Computed properties of MnCuGa (P63/mmc)

The starting structure is a calculated one from the Alexandria database (agm002162825).

Method
We optimised the atoms and lattice with plane-wave r2SCAN in our DFT code, keeping the symmetry. We then ran the hybrid HSE06 (our DFT code) on the result. For comparison we relaxed it with PBEsol (our DFT code) and the machine-learned potential SevenNet-0.

Computing times, on virtual CPUs of a shared AMD EPYC server
Method | k-points | One run
r2SCAN (our DFT code) | 10×10×7 | 63 s on 1 CPU
r2SCAN (GPAW) | 10×10×7 | not given
PBEsol (our DFT code) | 10×10×7 | 39 s on 1 CPU
r2SCAN (our DFT code, second run) | 10×10×7 | 1.7 min on 2 CPUs
HSE06 (our DFT code) | 10×10×7 | 28 s on 16 CPUs
SevenNet-0 | n/a | under 1 s on 1 CPU
PBEsol+DMFT (w2dynamics) | 10×10×6 | not given
One run is the wall time to compute the 6-atom cell from scratch, at fixed geometry with those k-points, plus any analysis of its bands, orbitals and charges, which differs between methods. DMFT's k-points and times are for primitive cells, which can have fewer atoms, and one run covers its bands and all the iterations of its loop.

r2SCAN tends to overstate a metal's moments. The formation energy's elemental references include antiferromagnetic fcc Mn. HSE06 tends to make a metal's bands too wide and its moments too large, so a GGA is often nearer to measurement. The density of states is a broadened average over interpolated bands, and can be 20% or more from the value at the Fermi level itself. Bulk MnCuGa was computed with parallel spins. At its relaxed geometry under PBEsol, the lower of two antiparallel starts ends about 55 meV per magnetic atom higher, and no other order was tried. That test may not hold for r2SCAN, which finds much larger moments.

Structure
The crystal is hexagonal, P63/mmc (No. 194), with a = 4.162 Å, c = 5.433 Å. Its sites are Mn 2a (0, 0, 0); Cu 2c (1/3, 2/3, 1/4); Ga 2d (2/3, 1/3, 1/4).

Stability
At 0 K, PBEsol finds no imaginary vibration at the zone centre.

Properties
Property | r2SCAN | HSE06 | PBEsol | SevenNet-0
Formation energy (eV/atom) | −0.189 | n/a | −0.066 | −0.068
Spin moment per atom (μB) | 1.21 | 1.33 | 0.95 | n/a
Volume per atom (Å³) | 13.58 | n/a | 12.66 | 13.40
Bulk modulus (GPa) | n/a | n/a | 133 | 84
Density of states at E_F (states/eV per atom) | 0.49 | 0.31 | 0.58 | n/a
Shear modulus (GPa) | n/a | n/a | 71 | 38
Debye temperature from elasticity (K) | n/a | n/a | 419 | 311
Highest phonon at Γ (cm⁻¹) | n/a | n/a | 271 | 200

It has no band gap in r2SCAN. It has none in HSE06 either. Dynamical mean-field theory (PBEsol+DMFT in w2dynamics; U = 6 eV and J = 0.76 eV on Mn d) describes the paramagnet at 600 K. Such results depend on U and J. The paramagnet is a bad metal, in which d electrons of Mn scatter too strongly to form quasiparticles, so it has no mass enhancement. It has unscreened d moments of up to 3.3 μB.